Relaxed structures: NaBaZrBiO6

The Na and Ba atoms of NaBaZrBiO6 were arranged in different patterns on the sites that they share. All patterns used one cell of 20 atoms with 4 of these sites, and the atoms and the lattice relaxed.

NaBaZrBiO6 (I-4m2), relaxed in r2SCAN (VASP):
{"group": "I-4m2", "cell": {"a": 5.892, "c": 8.331}, "sites": [["Ba", "2c", 0, 0.5, 0.25], ["Bi", "2a", 0, 0, 0], ["Na", "2d", 0, 0.5, 0.75], ["O", "4e", 0, 0, 0.2505], ["O", "8g", 0.2495, 0.2495, 0.5], ["Zr", "2b", 0, 0, 0.5]]}

NaBaZrBiO6 (P42/mmc), unstable to distortion according to a learned potential, relaxed in r2SCAN (VASP):
{"group": "P4_2/mmc", "cell": {"a": 5.892, "c": 8.353}, "sites": [["Ba", "2e", 0, 0, 0.25], ["Bi", "2c", 0, 0.5, 0], ["Na", "2f", 0.5, 0.5, 0.25], ["O", "4i", 0, 0.5, 0.2506], ["O", "8q", 0.2439, 0.2451, 0.5], ["Zr", "2d", 0, 0.5, 0.5]]}

NaBaZrBiO6 (P4/nmm), unstable to distortion according to a learned potential, relaxed in r2SCAN (VASP):
{"group": "P4/nmm", "origin": 2, "cell": {"a": 5.887, "c": 8.365}, "sites": [["Ba", "2b", 0.25, 0.75, 0.5], ["Bi", "2c", 0.25, 0.25, 0.2462], ["Na", "2a", 0.25, 0.75, 0], ["O", "2c", 0.25, 0.25, 0.0005], ["O", "2c", 0.25, 0.25, 0.5008], ["O", "8j", 0.0007, 0.0007, 0.7436], ["Zr", "2c", 0.25, 0.25, 0.7601]]}
